Relaxed structures: Si2CGe

In Si2CGe, one Ge atom in 6 (site 3 of 3) was replaced by P or As. All runs used one cell of 24 atoms, in which the atoms and the lattice relaxed.

Si2CGe (P1), relaxed in PBEsol (VASP):
24
Lattice="0.0006 0.0005 6.8051 -0.0109 6.0198 3.403 -8.755 -3.0107 1.7003" pbc="T T T"
Si -2.971 -0.946 1.701
Si -6.133 -2.054 3.402
Si -8.598 -0.201 3.402
C -6.674 -0.021 3.402
Si -2.404 1.988 3.402
C -0.468 2.002 3.403
Si -8.573 -2.795 5.103
Si -2.971 -0.945 5.104
Si -6.183 1.056 5.103
Ge -3.753 1.159 5.104
C -6.706 3.038 5.104
Ge -0.703 4.972 5.104
Si -6.133 -2.054 6.804
Si -8.598 -0.2 6.804
C -6.674 -0.021 6.804
Si -2.403 1.988 6.805
C -0.467 2.002 6.805
Ge -3.796 3.838 6.805
Si -8.573 -2.795 8.505
Si -6.183 1.057 8.505
Ge -3.753 1.159 8.506
C -6.706 3.039 8.506
Ge -0.703 4.973 8.507
Ge -3.796 3.838 10.208

As substituting for Ge (site 3 of 3) in Si2CGe (P1), 1 in 6, relaxed in PBEsol (VASP):
24
Lattice="-0.0105 -0.0024 6.7795 0.0238 5.9842 3.3876 -8.8411 -3.0524 1.7092" pbc="T T T"
Si -2.97 -0.927 1.713
Si -6.2 -2.107 3.404
Si -8.671 -0.269 3.404
C -6.743 -0.096 3.4
Si -2.391 2.004 3.355
C -0.461 1.983 3.385
Si -8.647 -2.847 5.094
Si -2.979 -0.932 5.084
Si -6.325 0.94 5.1
As -3.777 1.184 5.079
C -6.729 2.94 5.094
Ge -0.67 4.935 5.081
Si -6.199 -2.111 6.793
Si -8.676 -0.274 6.791
C -6.748 -0.102 6.795
Si -2.394 1.985 6.811
C -0.464 1.978 6.778
Ge -3.819 3.825 6.782
Si -8.649 -2.853 8.492
Si -6.25 0.969 8.49
Ge -3.813 1.154 8.474
C -6.744 2.951 8.486
Ge -0.678 4.946 8.47
Ge -3.817 3.848 10.177
